Monoclinic Sr2ZnCd3Al2Si2 from first principles

This crystal was built from SrZn2GeSi (I4mm) by replacing 75% of the Zn by Cd in an ordered pattern, then replacing Ge by Al.

The geometry is from r2SCAN (500 eV cutoff) under symmetry constraints. Values from PBEsol and the machine-learned potential PET-OMat-S follow a separate relaxation.

Computing times, on virtual CPUs of a shared AMD EPYC server
Method | k-points | One run
r2SCAN | 6×6×5 | 2.6 min on 1 CPU
PBEsol | 6×6×5 | 1.7 min on 1 CPU
r2SCAN+SOC | 6×6×5 | 2.6 min on 4 CPUs
HSE06 | 6×6×5 | 1.9 min on 6 CPUs
HISS | 6×6×5 | 2 min on 6 CPUs
PET-OMat-S | n/a | under 1 s on 1 CPU
One run is the wall time to compute the 10-atom cell from scratch, at fixed geometry with those k-points, plus any analysis of its bands, orbitals and charges, which differs between methods.

The density of states is a broadened average over interpolated bands, and can be 20% or more from the value at the Fermi level itself.

The crystal is monoclinic (C2). Its primitive cell in JSON:
{"lattice_angstrom": [[-2.2282, -2.2298, -5.6194], [2.2282, 2.2298, -5.6194], [4.4541, -4.4573, 0.0]], "species": ["Si", "Si", "Cd", "Cd", "Cd", "Zn", "Al", "Al", "Sr", "Sr"], "fractional": [[0.8986, 0.8839, 0.5093], [0.3839, 0.3986, 0.9907], [0.9996, 0.4996, 0.25], [0.501, 0.001, 0.75], [0.4986, 0.9986, 0.25], [0.0037, 0.5037, 0.75], [0.6197, 0.6027, 0.9892], [0.1027, 0.1197, 0.5108], [0.9971, 0.9926, 0.0026], [0.4926, 0.4971, 0.4974]]}

Property | r2SCAN | PBEsol | PET-OMat-S
Formation energy (eV/atom) | −0.297 | −0.277 | −0.249
Volume per atom (Å³) | 22.32 | 21.61 | 22.85
Bulk modulus (GPa) | n/a | n/a | 49
Density of states at E_F (states/eV per atom) | 0.24 | 0.25 | n/a
Highest phonon at Γ (cm⁻¹) | 382 | 385 | 370

It has no band gap in r2SCAN. It has none in HSE06 or HISS either.

At 0 K, r2SCAN finds no imaginary vibration at the zone centre.